Relaxed structures: WVSi2

Biaxial strain was applied to WVSi2 in the (010) plane. Positive strain is tensile. Indices refer to the conventional cell of the ordered crystal (Pmm2). On the hexagonal axes of the simpler crystal in which V and W aren't told apart, (010) is of the type {0001}. The atoms and the rest of the lattice relaxed, so that the only stress is the imposed one.

WVSi2 (Pmm2), relaxed in r2SCAN+rVV10 (VASP):
{"group": "Pmm2", "cell": {"a": 3.075, "b": 3.701, "c": 4.853}, "sites": [["Si", "1a", 0, 0, 0.3273], ["Si", "1c", 0.5, 0, 0.8565], ["V", "1b", 0, 0.5, 0.9889], ["W", "1d", 0.5, 0.5, 0.494]]}

WVSi2 (Pmm2), +1.2% biaxial strain in the (010) plane, relaxed in PBE (VASP):
{"group": "Pmm2", "cell": {"a": 3.08, "b": 3.692, "c": 5.022}, "sites": [["Si", "1a", 0, 0, 0.3243], ["Si", "1c", 0.5, 0, 0.8523], ["V", "1b", 0, 0.5, 0.9928], ["W", "1d", 0.5, 0.5, 0.4973]]}

WVSi2 (Pmm2), +1.2% biaxial strain in the (010) plane, relaxed in r2SCAN+rVV10 (VASP):
{"group": "Pmm2", "cell": {"a": 3.113, "b": 3.646, "c": 4.911}, "sites": [["Si", "1a", 0, 0, 0.3269], ["Si", "1c", 0.5, 0, 0.8571], ["V", "1b", 0, 0.5, 0.9887], ["W", "1d", 0.5, 0.5, 0.494]]}

WVSi2 (Pmm2), +2.4% biaxial strain in the (010) plane, relaxed in PBE (VASP):
{"group": "Pmm2", "cell": {"a": 3.116, "b": 3.641, "c": 5.082}, "sites": [["Si", "1a", 0, 0, 0.3245], ["Si", "1c", 0.5, 0, 0.8527], ["V", "1b", 0, 0.5, 0.9925], ["W", "1d", 0.5, 0.5, 0.4971]]}

WVSi2 (Pmm2), +2.4% biaxial strain in the (010) plane, relaxed in r2SCAN+rVV10 (VASP):
{"group": "Pmm2", "cell": {"a": 3.149, "b": 3.601, "c": 4.969}, "sites": [["Si", "1a", 0, 0, 0.3271], ["Si", "1c", 0.5, 0, 0.8571], ["V", "1b", 0, 0.5, 0.9886], ["W", "1d", 0.5, 0.5, 0.4939]]}

WVSi2 (Pmm2), +3.6% biaxial strain in the (010) plane, relaxed in PBE (VASP):
{"group": "Pmm2", "cell": {"a": 3.153, "b": 3.599, "c": 5.141}, "sites": [["Si", "1a", 0, 0, 0.3249], ["Si", "1c", 0.5, 0, 0.8525], ["V", "1b", 0, 0.5, 0.9923], ["W", "1d", 0.5, 0.5, 0.497]]}

WVSi2 (Pmm2), +3.6% biaxial strain in the (010) plane, relaxed in r2SCAN+rVV10 (VASP):
{"group": "Pmm2", "cell": {"a": 3.186, "b": 3.563, "c": 5.027}, "sites": [["Si", "1a", 0, 0, 0.3276], ["Si", "1c", 0.5, 0, 0.8567], ["V", "1b", 0, 0.5, 0.9885], ["W", "1d", 0.5, 0.5, 0.4939]]}

WVSi2 (Pmm2), +3.6% biaxial strain in the (010) plane, other dimensions held, relaxed in PBE (VASP):
{"group": "Pmm2", "cell": {"a": 3.153, "b": 3.742, "c": 5.141}, "sites": [["Si", "1a", 0, 0, 0.326], ["Si", "1c", 0.5, 0, 0.8495], ["V", "1b", 0, 0.5, 0.9937], ["W", "1d", 0.5, 0.5, 0.4975]]}

WVSi2 (Pmm2), +3.6% biaxial strain in the (010) plane, other dimensions held, relaxed in r2SCAN+rVV10 (VASP):
{"group": "Pmm2", "cell": {"a": 3.186, "b": 3.701, "c": 5.027}, "sites": [["Si", "1a", 0, 0, 0.3283], ["Si", "1c", 0.5, 0, 0.8534], ["V", "1b", 0, 0.5, 0.9902], ["W", "1d", 0.5, 0.5, 0.4947]]}
